Relaxed structures: Mg

Biaxial strain was applied to pure Mg in the (0001) plane. Positive strain is tensile. The atoms and the rest of the lattice relaxed, so that the only stress is the imposed one.

Mg (P63/mmc), +0.5% biaxial strain in the (0001) plane, relaxed in PBEsol (our DFT code):
{"group": "P6_3/mmc", "cell": {"a": 3.198, "c": 5.128}, "sites": [["Mg", "2c", "1/3", "2/3", 0.25]]}

Mg (P63/mmc), +0.5% biaxial strain in the (0001) plane, relaxed in PBE+D3 (VASP):
{"group": "P6_3/mmc", "cell": {"a": 3.176, "c": 5.088}, "sites": [["Mg", "2c", "1/3", "2/3", 0.25]]}

Mg (P63/mmc), +0.5% biaxial strain in the (0001) plane, relaxed in r2SCAN (our DFT code):
{"group": "P6_3/mmc", "cell": {"a": 3.199, "c": 5.142}, "sites": [["Mg", "2c", "1/3", "2/3", 0.25]]}

Mg (P63/mmc), +0.5% biaxial strain in the (0001) plane, relaxed in PBE (SIESTA):
{"group": "P6_3/mmc", "cell": {"a": 3.213, "c": 5.152}, "sites": [["Mg", "2c", "1/3", "2/3", 0.25]]}

Mg (P63/mmc), +1% biaxial strain in the (0001) plane, relaxed in PBE+D3 (VASP):
{"group": "P6_3/mmc", "cell": {"a": 3.191, "c": 5.08}, "sites": [["Mg", "2c", "1/3", "2/3", 0.25]]}

Mg (P63/mmc), +1% biaxial strain in the (0001) plane, relaxed in r2SCAN (our DFT code):
{"group": "P6_3/mmc", "cell": {"a": 3.214, "c": 5.129}, "sites": [["Mg", "2c", "1/3", "2/3", 0.25]]}

Mg (P63/mmc), +1.5% biaxial strain in the (0001) plane, relaxed in PBEsol (our DFT code):
{"group": "P6_3/mmc", "cell": {"a": 3.229, "c": 5.105}, "sites": [["Mg", "2c", "1/3", "2/3", 0.25]]}

Mg (P63/mmc), +1.5% biaxial strain in the (0001) plane, relaxed in PBE+D3 (VASP):
{"group": "P6_3/mmc", "cell": {"a": 3.207, "c": 5.07}, "sites": [["Mg", "2c", "1/3", "2/3", 0.25]]}

Mg (P63/mmc), +1.5% biaxial strain in the (0001) plane, relaxed in r2SCAN (our DFT code):
{"group": "P6_3/mmc", "cell": {"a": 3.23, "c": 5.113}, "sites": [["Mg", "2c", "1/3", "2/3", 0.25]]}

Mg (P63/mmc), +1.5% biaxial strain in the (0001) plane, other dimensions held, relaxed in PBEsol (our DFT code):
{"group": "P6_3/mmc", "cell": {"a": 3.229, "c": 5.139}, "sites": [["Mg", "2c", "1/3", "2/3", 0.25]]}

Mg (P63/mmc), +1.5% biaxial strain in the (0001) plane, other dimensions held, relaxed in PBE+D3 (VASP):
{"group": "P6_3/mmc", "cell": {"a": 3.207, "c": 5.097}, "sites": [["Mg", "2c", "1/3", "2/3", 0.25]]}

Mg (P63/mmc), +1.5% biaxial strain in the (0001) plane, other dimensions held, relaxed in r2SCAN (our DFT code):
{"group": "P6_3/mmc", "cell": {"a": 3.23, "c": 5.15}, "sites": [["Mg", "2c", "1/3", "2/3", 0.25]]}

Mg (P63/mmc), +1.5% biaxial strain in the (0001) plane, other dimensions held, relaxed in PBE (SIESTA):
{"group": "P6_3/mmc", "cell": {"a": 3.245, "c": 5.165}, "sites": [["Mg", "2c", "1/3", "2/3", 0.25]]}
